Sr4Pd8Bi3Sb (Fmm2)

This crystal was built from SrPd2Bi (Pmmn) by replacing 25% of the Bi by Sb in an ordered pattern.

Method
The geometry is from r2SCAN (our DFT code, 500 eV cutoff) under symmetry constraints. Single-point runs followed with the hybrid HSE06 (our DFT code). Values from PBEsol (our DFT code) and the machine-learned potential PET-OMat-S follow a separate relaxation.

Computing times, on virtual CPUs of a shared AMD EPYC server
Method | k-points | One run
r2SCAN (our DFT code) | 5×5×5 | 2.8 min on 2 CPUs
r2SCAN (VASP) | 5×5×5 | not given
PBEsol (our DFT code) | 5×5×5 | 3.3 min on 1 CPU
r2SCAN+SOC (our DFT code) | 5×5×5 | 2.9 min on 6 CPUs
HSE06 (our DFT code) | 5×5×5 | 99 s on 16 CPUs
PET-OMat-S | n/a | under 1 s on 1 CPU
One run is the wall time to compute the 16-atom cell from scratch, at fixed geometry with those k-points, plus any analysis of its bands, orbitals and charges, which differs between methods.

HSE06 tends to make a metal's bands too wide and its moments too large, so a GGA is often nearer to measurement. The density of states is a broadened average over interpolated bands, and can be 20% or more from the value at the Fermi level itself.

Structure
The crystal is orthorhombic, Fmm2 (No. 42), with a = 9.525 Å, b = 14.354 Å, c = 11.420 Å. Its sites are Sr 8c (0, 0.2463, 0.1742), 8d (0.242, 0, 0.3246); Pd 8c (0, 0.3503, 0.4360), 8c (0, 0.1480, 0.4459), 16e (0.244, 0.0986, 0.0616); Sb 4a (0, 0, 0.0781); Bi 4a (0, 0, 0.6026), 8b (1/4, 1/4, 0.4058).

Stability
At 0 K, PET-OMat-S finds no imaginary vibration at the zone centre.

Properties
Property | Method and value
Formation energy (eV/atom) | r2SCAN gives −0.695, PBEsol gives −0.629, PET-OMat-S gives −0.633
Volume per atom (Å³) | r2SCAN gives 24.40, PBEsol gives 23.53, PET-OMat-S gives 25.03
Bulk modulus (GPa) | PET-OMat-S gives 38
Density of states within 0.4 eV of E_F (states/eV per atom) | r2SCAN gives 0.44, HSE06 gives 0.36, PBEsol gives 0.48

It has no band gap in r2SCAN. It has none in HSE06 either.